Relaxed structures: AuZn2Ga

In AuZn2Ga, every Ga atom was replaced by Ge, Ag or Pb. Each began in the structure of AuZn2Ga, and the atoms and the lattice relaxed within its symmetry.

AuZn2Ga (P4/mmm), relaxed in PBEsol (VASP):
{"group": "P4/mmm", "cell": {"a": 3.461, "c": 5.208}, "sites": [["Au", "1a", 0, 0, 0], ["Ga", "1b", 0, 0, 0.5], ["Zn", "2h", 0.5, 0.5, 0.251]]}

AuZn2Ga (P4/mmm), relaxed in PBEsol+D3(BJ) (GPAW):
{"group": "P4/mmm", "cell": {"a": 3.381, "c": 5.231}, "sites": [["Au", "1a", 0, 0, 0], ["Ga", "1b", 0, 0, 0.5], ["Zn", "2h", 0.5, 0.5, 0.2524]]}

AuZn2Ga (P4/mmm), relaxed in SCAN (VASP):
{"group": "P4/mmm", "cell": {"a": 3.501, "c": 5.091}, "sites": [["Au", "1a", 0, 0, 0], ["Ga", "1b", 0, 0, 0.5], ["Zn", "2h", 0.5, 0.5, 0.2496]]}

AuZn2Ge (P4/mmm), unstable to distortion according to a learned potential, relaxed in PBEsol (VASP):
{"group": "P4/mmm", "cell": {"a": 3.467, "c": 5.319}, "sites": [["Au", "1a", 0, 0, 0], ["Ge", "1b", 0, 0, 0.5], ["Zn", "2h", 0.5, 0.5, 0.2501]]}

AuZn2Ge (P4/mmm), unstable to distortion according to a learned potential, relaxed in PBEsol+D3(BJ) (GPAW):
{"group": "P4/mmm", "cell": {"a": 3.408, "c": 5.28}, "sites": [["Au", "1a", 0, 0, 0], ["Ge", "1b", 0, 0, 0.5], ["Zn", "2h", 0.5, 0.5, 0.252]]}

AuZn2Ge (P4/mmm), unstable to distortion according to a learned potential, relaxed in SCAN (VASP):
{"group": "P4/mmm", "cell": {"a": 3.506, "c": 5.191}, "sites": [["Au", "1a", 0, 0, 0], ["Ge", "1b", 0, 0, 0.5], ["Zn", "2h", 0.5, 0.5, 0.2503]]}

AuZn2Ag (P4/mmm), relaxed in r2SCAN (VASP):
{"group": "P4/mmm", "cell": {"a": 3.161, "c": 6.247}, "sites": [["Ag", "1b", 0, 0, 0.5], ["Au", "1a", 0, 0, 0], ["Zn", "2h", 0.5, 0.5, 0.2464]]}

AuZn2Ag (P4/mmm), relaxed in PBEsol+D3(BJ) (GPAW):
{"group": "P4/mmm", "cell": {"a": 3.098, "c": 6.111}, "sites": [["Ag", "1b", 0, 0, 0.5], ["Au", "1a", 0, 0, 0], ["Zn", "2h", 0.5, 0.5, 0.2504]]}

AuZn2Ag (P4/mmm), relaxed in SCAN (VASP):
{"group": "P4/mmm", "cell": {"a": 3.144, "c": 6.144}, "sites": [["Ag", "1b", 0, 0, 0.5], ["Au", "1a", 0, 0, 0], ["Zn", "2h", 0.5, 0.5, 0.247]]}

AuZn2Pb (P4/mmm), unstable to distortion according to a learned potential, relaxed in PBEsol (VASP):
{"group": "P4/mmm", "cell": {"a": 3.208, "c": 7.5}, "sites": [["Au", "1a", 0, 0, 0], ["Pb", "1b", 0, 0, 0.5], ["Zn", "2h", 0.5, 0.5, 0.194]]}

AuZn2Pb (P4/mmm), unstable to distortion according to a learned potential, relaxed in PBEsol+D3(BJ) (GPAW):
{"group": "P4/mmm", "cell": {"a": 3.166, "c": 7.316}, "sites": [["Au", "1a", 0, 0, 0], ["Pb", "1b", 0, 0, 0.5], ["Zn", "2h", 0.5, 0.5, 0.1994]]}

AuZn2Pb (P4/mmm), unstable to distortion according to a learned potential, relaxed in SCAN (VASP):
{"group": "P4/mmm", "cell": {"a": 3.228, "c": 7.478}, "sites": [["Au", "1a", 0, 0, 0], ["Pb", "1b", 0, 0, 0.5], ["Zn", "2h", 0.5, 0.5, 0.1868]]}

AuZn2Pb (P4/mmm), held on the lattice of AuZn2Ga, relaxed in r2SCAN (VASP):
{"group": "P4/mmm", "cell": {"a": 3.51, "c": 5.188}, "sites": [["Au", "1a", 0, 0, 0], ["Pb", "1b", 0, 0, 0.5], ["Zn", "2h", 0.5, 0.5, 0.234]]}

AuZn2Pb (P4/mmm), held on the lattice of AuZn2Ga, relaxed in PBEsol (VASP):
{"group": "P4/mmm", "cell": {"a": 3.461, "c": 5.208}, "sites": [["Au", "1a", 0, 0, 0], ["Pb", "1b", 0, 0, 0.5], ["Zn", "2h", 0.5, 0.5, 0.2331]]}

AuZn2Pb (P4/mmm), held on the lattice of AuZn2Ga, relaxed in PBEsol+D3(BJ) (GPAW):
{"group": "P4/mmm", "cell": {"a": 3.38, "c": 5.231}, "sites": [["Au", "1a", 0, 0, 0], ["Pb", "1b", 0, 0, 0.5], ["Zn", "2h", 0.5, 0.5, 0.2325]]}

AuZn2Pb (P4/mmm), held on the lattice of AuZn2Ga, relaxed in SCAN (VASP):
{"group": "P4/mmm", "cell": {"a": 3.499, "c": 5.1}, "sites": [["Au", "1a", 0, 0, 0], ["Pb", "1b", 0, 0, 0.5], ["Zn", "2h", 0.5, 0.5, 0.2338]]}
